Relaxed structures: Cu3AsS4

Superlattices of Cu3AsS4 and Cu3AsSe4 were built with (001) interfaces. Each has n planes of S and then n of Se, and n was varied. Each stands free: its atoms and lattice relaxed, so the two kinds of layer share one in-plane lattice. The two pure crystals are given unstrained, in the same structure.

Cu3AsS4 (P-43m), relaxed in PBEsol (GPAW):
{"group": "P-43m", "cell": {"a": 5.244}, "sites": [["As", "1a", 0, 0, 0], ["Cu", "3c", 0, 0.5, 0.5], ["S", "4e", 0.2559, 0.2559, 0.2559]]}

Cu3AsSe2S2 (Cmm2), 1 + 1 superlattice, relaxed in r2SCAN (VASP):
{"group": "Cmm2", "cell": {"a": 7.577, "b": 7.694, "c": 5.425}, "sites": [["As", "2a", 0, 0, 0.9947], ["Cu", "2b", 0, 0.5, 0.9714], ["Cu", "4c", 0.25, 0.25, 0.5225], ["S", "4d", 0.2498, 0.5, 0.7416], ["Se", "4e", 0, 0.2611, 0.2528]]}

Cu3AsSe2S2 (Cmm2), 1 + 1 superlattice, relaxed in PBEsol (GPAW):
{"group": "Cmm2", "cell": {"a": 7.556, "b": 7.655, "c": 5.407}, "sites": [["As", "2a", 0, 0, 0.9936], ["Cu", "2b", 0, 0.5, 0.9726], ["Cu", "4c", 0.25, 0.25, 0.5222], ["S", "4d", 0.246, 0.5, 0.739], ["Se", "4e", 0, 0.2629, 0.2557]]}

Cu3AsSe2S2 (P-42m), 2 + 2 superlattice, relaxed in r2SCAN (VASP):
{"group": "P-42m", "cell": {"a": 5.402, "c": 10.839}, "sites": [["As", "2g", 0, 0, 0.2626], ["Cu", "2e", 0, 0.5, 0], ["Cu", "2f", 0, 0.5, 0.5], ["Cu", "2h", 0.5, 0.5, 0.2701], ["S", "4n", 0.2514, 0.2514, 0.3845], ["Se", "4n", 0.2597, 0.2597, 0.8709]]}

Cu3AsSe2S2 (P-42m), 2 + 2 superlattice, relaxed in PBEsol (GPAW):
{"group": "P-42m", "cell": {"a": 5.38, "c": 10.809}, "sites": [["As", "2g", 0, 0, 0.2628], ["Cu", "2e", 0, 0.5, 0], ["Cu", "2f", 0, 0.5, 0.5], ["Cu", "2h", 0.5, 0.5, 0.27], ["S", "4n", 0.2544, 0.2544, 0.3859], ["Se", "4n", 0.2621, 0.2621, 0.8721]]}

Cu3AsSe4 (P-43m), relaxed in PBEsol (GPAW):
{"group": "P-43m", "cell": {"a": 5.532}, "sites": [["As", "1a", 0, 0, 0], ["Cu", "3c", 0, 0.5, 0.5], ["Se", "4e", 0.26, 0.26, 0.26]]}
